Relaxed structures: RuPtNi4Si6

In RuPtNi4Si6, every Pt atom was replaced by Ir or Au. Each began in the structure of RuPtNi4Si6, and the atoms and the lattice relaxed within its symmetry.

RuPtNi4Si6 (Pmm2), relaxed in r2SCAN (our DFT code):
{"group": "Pmm2", "cell": {"a": 3.036, "b": 3.331, "c": 14.483}, "sites": [["Ni", "1a", 0, 0, 0.0997], ["Ni", "1a", 0, 0, 0.7837], ["Ni", "1d", 0.5, 0.5, 0.5685], ["Ni", "1d", 0.5, 0.5, 0.8827], ["Pt", "1d", 0.5, 0.5, 0.2135], ["Ru", "1a", 0, 0, 0.4498], ["Si", "1a", 0, 0, 0.2826], ["Si", "1a", 0, 0, 0.6213], ["Si", "1a", 0, 0, 0.9422], ["Si", "1d", 0.5, 0.5, 0.0427], ["Si", "1d", 0.5, 0.5, 0.3898], ["Si", "1d", 0.5, 0.5, 0.7236]]}

RuPtNi4Si6 (Pmm2), relaxed in optB88-vdW (VASP):
{"group": "Pmm2", "cell": {"a": 3.096, "b": 3.372, "c": 14.602}, "sites": [["Ni", "1a", 0, 0, 0.0989], ["Ni", "1a", 0, 0, 0.7825], ["Ni", "1d", 0.5, 0.5, 0.569], ["Ni", "1d", 0.5, 0.5, 0.8835], ["Pt", "1d", 0.5, 0.5, 0.2144], ["Ru", "1a", 0, 0, 0.4494], ["Si", "1a", 0, 0, 0.2819], ["Si", "1a", 0, 0, 0.6197], ["Si", "1a", 0, 0, 0.941], ["Si", "1d", 0.5, 0.5, 0.0439], ["Si", "1d", 0.5, 0.5, 0.3914], ["Si", "1d", 0.5, 0.5, 0.7244]]}

RuPtNi4Si6 (Pmm2), relaxed in OFR2 (VASP):
{"group": "Pmm2", "cell": {"a": 3.045, "b": 3.326, "c": 14.445}, "sites": [["Ni", "1a", 0, 0, 0.1], ["Ni", "1a", 0, 0, 0.7834], ["Ni", "1d", 0.5, 0.5, 0.5683], ["Ni", "1d", 0.5, 0.5, 0.8828], ["Pt", "1d", 0.5, 0.5, 0.2135], ["Ru", "1a", 0, 0, 0.4501], ["Si", "1a", 0, 0, 0.2821], ["Si", "1a", 0, 0, 0.6208], ["Si", "1a", 0, 0, 0.9419], ["Si", "1d", 0.5, 0.5, 0.0431], ["Si", "1d", 0.5, 0.5, 0.3902], ["Si", "1d", 0.5, 0.5, 0.7238]]}

RuPtNi4Si6 (Pmm2), relaxed in HSE06 (our DFT code):
{"group": "Pmm2", "cell": {"a": 3.021, "b": 3.326, "c": 14.469}, "sites": [["Ni", "1a", 0, 0, 0.0996], ["Ni", "1a", 0, 0, 0.7836], ["Ni", "1d", 0.5, 0.5, 0.5683], ["Ni", "1d", 0.5, 0.5, 0.8826], ["Pt", "1d", 0.5, 0.5, 0.2134], ["Ru", "1a", 0, 0, 0.4497], ["Si", "1a", 0, 0, 0.283], ["Si", "1a", 0, 0, 0.6206], ["Si", "1a", 0, 0, 0.9417], ["Si", "1d", 0.5, 0.5, 0.0432], ["Si", "1d", 0.5, 0.5, 0.3904], ["Si", "1d", 0.5, 0.5, 0.7239]]}

RuPtNi4Si6 (Pmm2), relaxed in HISS+SOC (our DFT code):
{"group": "Pmm2", "cell": {"a": 2.999, "b": 3.305, "c": 14.413}, "sites": [["Ni", "1a", 0, 0, 0.0996], ["Ni", "1a", 0, 0, 0.784], ["Ni", "1d", 0.5, 0.5, 0.5684], ["Ni", "1d", 0.5, 0.5, 0.8825], ["Pt", "1d", 0.5, 0.5, 0.2131], ["Ru", "1a", 0, 0, 0.4495], ["Si", "1a", 0, 0, 0.2831], ["Si", "1a", 0, 0, 0.621], ["Si", "1a", 0, 0, 0.9418], ["Si", "1d", 0.5, 0.5, 0.043], ["Si", "1d", 0.5, 0.5, 0.3898], ["Si", "1d", 0.5, 0.5, 0.7241]]}

RuPtNi4Si6 (Pmm2), relaxed in WC (SIESTA):
{"group": "Pmm2", "cell": {"a": 3.022, "b": 3.337, "c": 14.575}, "sites": [["Ni", "1a", 0, 0, 0.0998], ["Ni", "1a", 0, 0, 0.7835], ["Ni", "1d", 0.5, 0.5, 0.5679], ["Ni", "1d", 0.5, 0.5, 0.8825], ["Pt", "1d", 0.5, 0.5, 0.2131], ["Ru", "1a", 0, 0, 0.4506], ["Si", "1a", 0, 0, 0.2833], ["Si", "1a", 0, 0, 0.6209], ["Si", "1a", 0, 0, 0.9421], ["Si", "1d", 0.5, 0.5, 0.0428], ["Si", "1d", 0.5, 0.5, 0.3902], ["Si", "1d", 0.5, 0.5, 0.7234]]}

RuIrNi4Si6 (Pmm2), relaxed in PBEsol (our DFT code):
{"group": "Pmm2", "cell": {"a": 2.919, "b": 3.379, "c": 14.558}, "sites": [["Ir", "1d", 0.5, 0.5, 0.2152], ["Ni", "1a", 0, 0, 0.0982], ["Ni", "1a", 0, 0, 0.7832], ["Ni", "1d", 0.5, 0.5, 0.5678], ["Ni", "1d", 0.5, 0.5, 0.8826], ["Ru", "1a", 0, 0, 0.451], ["Si", "1a", 0, 0, 0.2834], ["Si", "1a", 0, 0, 0.6206], ["Si", "1a", 0, 0, 0.9417], ["Si", "1d", 0.5, 0.5, 0.0444], ["Si", "1d", 0.5, 0.5, 0.388], ["Si", "1d", 0.5, 0.5, 0.7239]]}

RuIrNi4Si6 (Pmm2), relaxed in HSE06 (our DFT code):
{"group": "Pmm2", "cell": {"a": 2.928, "b": 3.36, "c": 14.559}, "sites": [["Ir", "1d", 0.5, 0.5, 0.2156], ["Ni", "1a", 0, 0, 0.0973], ["Ni", "1a", 0, 0, 0.7833], ["Ni", "1d", 0.5, 0.5, 0.5686], ["Ni", "1d", 0.5, 0.5, 0.8825], ["Ru", "1a", 0, 0, 0.4504], ["Si", "1a", 0, 0, 0.2838], ["Si", "1a", 0, 0, 0.6207], ["Si", "1a", 0, 0, 0.9413], ["Si", "1d", 0.5, 0.5, 0.044], ["Si", "1d", 0.5, 0.5, 0.3881], ["Si", "1d", 0.5, 0.5, 0.7243]]}

RuIrNi4Si6 (Pmm2), relaxed in HISS+SOC (our DFT code):
{"group": "Pmm2", "cell": {"a": 2.909, "b": 3.339, "c": 14.503}, "sites": [["Ir", "1d", 0.5, 0.5, 0.2153], ["Ni", "1a", 0, 0, 0.0973], ["Ni", "1a", 0, 0, 0.7836], ["Ni", "1d", 0.5, 0.5, 0.5688], ["Ni", "1d", 0.5, 0.5, 0.8823], ["Ru", "1a", 0, 0, 0.4504], ["Si", "1a", 0, 0, 0.2841], ["Si", "1a", 0, 0, 0.6212], ["Si", "1a", 0, 0, 0.9413], ["Si", "1d", 0.5, 0.5, 0.0435], ["Si", "1d", 0.5, 0.5, 0.3879], ["Si", "1d", 0.5, 0.5, 0.7244]]}

RuAuNi4Si6 (Pmm2), relaxed in PBEsol (our DFT code):
{"group": "Pmm2", "cell": {"a": 2.995, "b": 3.38, "c": 14.673}, "sites": [["Au", "1d", 0.5, 0.5, 0.2092], ["Ni", "1a", 0, 0, 0.0958], ["Ni", "1a", 0, 0, 0.782], ["Ni", "1d", 0.5, 0.5, 0.5688], ["Ni", "1d", 0.5, 0.5, 0.8798], ["Ru", "1a", 0, 0, 0.4533], ["Si", "1a", 0, 0, 0.2909], ["Si", "1a", 0, 0, 0.6216], ["Si", "1a", 0, 0, 0.9382], ["Si", "1d", 0.5, 0.5, 0.0369], ["Si", "1d", 0.5, 0.5, 0.4006], ["Si", "1d", 0.5, 0.5, 0.7229]]}

RuAuNi4Si6 (Pmm2), relaxed in optB88-vdW (VASP):
{"group": "Pmm2", "cell": {"a": 3.082, "b": 3.418, "c": 14.821}, "sites": [["Au", "1d", 0.5, 0.5, 0.21], ["Ni", "1a", 0, 0, 0.0935], ["Ni", "1a", 0, 0, 0.7808], ["Ni", "1d", 0.5, 0.5, 0.5703], ["Ni", "1d", 0.5, 0.5, 0.8804], ["Ru", "1a", 0, 0, 0.4529], ["Si", "1a", 0, 0, 0.2901], ["Si", "1a", 0, 0, 0.6209], ["Si", "1a", 0, 0, 0.9368], ["Si", "1d", 0.5, 0.5, 0.0373], ["Si", "1d", 0.5, 0.5, 0.4032], ["Si", "1d", 0.5, 0.5, 0.7239]]}

RuAuNi4Si6 (Pmm2), relaxed in OFR2 (VASP):
{"group": "Pmm2", "cell": {"a": 3.024, "b": 3.378, "c": 14.62}, "sites": [["Au", "1d", 0.5, 0.5, 0.2095], ["Ni", "1a", 0, 0, 0.0958], ["Ni", "1a", 0, 0, 0.782], ["Ni", "1d", 0.5, 0.5, 0.5691], ["Ni", "1d", 0.5, 0.5, 0.8801], ["Ru", "1a", 0, 0, 0.4528], ["Si", "1a", 0, 0, 0.2897], ["Si", "1a", 0, 0, 0.6217], ["Si", "1a", 0, 0, 0.9384], ["Si", "1d", 0.5, 0.5, 0.0371], ["Si", "1d", 0.5, 0.5, 0.4006], ["Si", "1d", 0.5, 0.5, 0.7232]]}

RuAuNi4Si6 (Pmm2), relaxed in HSE06 (our DFT code):
{"group": "Pmm2", "cell": {"a": 3.006, "b": 3.369, "c": 14.683}, "sites": [["Au", "1d", 0.5, 0.5, 0.2092], ["Ni", "1a", 0, 0, 0.0945], ["Ni", "1a", 0, 0, 0.782], ["Ni", "1d", 0.5, 0.5, 0.5696], ["Ni", "1d", 0.5, 0.5, 0.8795], ["Ru", "1a", 0, 0, 0.453], ["Si", "1a", 0, 0, 0.292], ["Si", "1a", 0, 0, 0.6216], ["Si", "1a", 0, 0, 0.9376], ["Si", "1d", 0.5, 0.5, 0.0363], ["Si", "1d", 0.5, 0.5, 0.4019], ["Si", "1d", 0.5, 0.5, 0.7231]]}

RuAuNi4Si6 (Pmm2), relaxed in HISS+SOC (our DFT code):
{"group": "Pmm2", "cell": {"a": 2.983, "b": 3.353, "c": 14.597}, "sites": [["Au", "1d", 0.5, 0.5, 0.2093], ["Ni", "1a", 0, 0, 0.0952], ["Ni", "1a", 0, 0, 0.7823], ["Ni", "1d", 0.5, 0.5, 0.5694], ["Ni", "1d", 0.5, 0.5, 0.8796], ["Ru", "1a", 0, 0, 0.4524], ["Si", "1a", 0, 0, 0.2915], ["Si", "1a", 0, 0, 0.6218], ["Si", "1a", 0, 0, 0.9379], ["Si", "1d", 0.5, 0.5, 0.0363], ["Si", "1d", 0.5, 0.5, 0.4011], ["Si", "1d", 0.5, 0.5, 0.7231]]}

RuAuNi4Si6 (Pmm2), relaxed in WC (SIESTA):
{"group": "Pmm2", "cell": {"a": 3.002, "b": 3.38, "c": 14.789}, "sites": [["Au", "1d", 0.5, 0.5, 0.2081], ["Ni", "1a", 0, 0, 0.0948], ["Ni", "1a", 0, 0, 0.782], ["Ni", "1d", 0.5, 0.5, 0.5692], ["Ni", "1d", 0.5, 0.5, 0.8794], ["Ru", "1a", 0, 0, 0.4543], ["Si", "1a", 0, 0, 0.292], ["Si", "1a", 0, 0, 0.6222], ["Si", "1a", 0, 0, 0.9381], ["Si", "1d", 0.5, 0.5, 0.0362], ["Si", "1d", 0.5, 0.5, 0.4008], ["Si", "1d", 0.5, 0.5, 0.7229]]}
